Triclinic SnPtTa4Te12 from first principles

This crystal was modelled from PtTa2Te6 (C2/m) by replacing 50% of the Pt by Sn in an ordered pattern.

We optimised the atoms and lattice with plane-wave r2SCAN+D3(BJ) in VASP, keeping the symmetry. For comparison we relaxed it with rev-vdW-DF2 (VASP).

Computing times, on virtual CPUs of a shared Intel Xeon server
Method | k-points | One run
r2SCAN+D3(BJ) (VASP) | 5×4×4 | not given
r2SCAN+D3(BJ) (GPAW) | 5×4×4 | 15 min on 8 CPUs
rev-vdW-DF2 (VASP) | 5×4×4 | not given
TM (VASP) | 5×4×4 | not given
One run is the wall time to compute the 18-atom cell from scratch, at fixed geometry with those k-points, plus any analysis of its bands, orbitals and charges, which differs between methods.

The density of states is a broadened average over interpolated bands, and can be 20% or more from the value at the Fermi level itself.

Formation energy (eV/atom): r2SCAN+D3(BJ) gives −0.351, rev-vdW-DF2 gives −0.284
Volume per atom (Å³): r2SCAN+D3(BJ) gives 28.03, rev-vdW-DF2 gives 27.71
Density of states within 0.4 eV of E_F (states/eV per atom): r2SCAN+D3(BJ) gives 0.51, rev-vdW-DF2 gives 0.52

It has no band gap in r2SCAN+D3(BJ), and the states at the Fermi level are mainly Ta d and Te p.

Its r2SCAN+D3(BJ) energy of mixing from PtTa2Te6 and SnTa2Te6 in the C2/m structure is +8 meV/atom.

The crystal is triclinic (P-1). Its primitive cell in extended XYZ format, in Å:
18
Lattice="0.0189 7.4959 -0.0121 2.2445 -3.7291 -7.657 -8.7354 -1.8968 -0.1737" pbc="T T T"
Te -5.137 1.886 -3.104
Te -5.099 -1.89 -3.056
Te -1.373 3.76 -4.787
Te -1.335 -0.016 -4.739
Te -3.67 1.848 -6.973
Te -3.911 -1.882 -6.992
Te -2.561 3.752 -0.851
Te -2.801 0.022 -0.869
Te 0.334 2.018 -2.063
Te 0.343 5.475 -2.049
Te -6.815 -3.605 -5.793
Te -6.806 -0.148 -5.78
Ta -2.353 1.853 -2.974
Ta -2.364 -1.852 -2.95
Ta -4.108 3.722 -4.893
Ta -4.119 0.017 -4.869
Sn 0 0 0
Pt 0.009 3.748 -0.006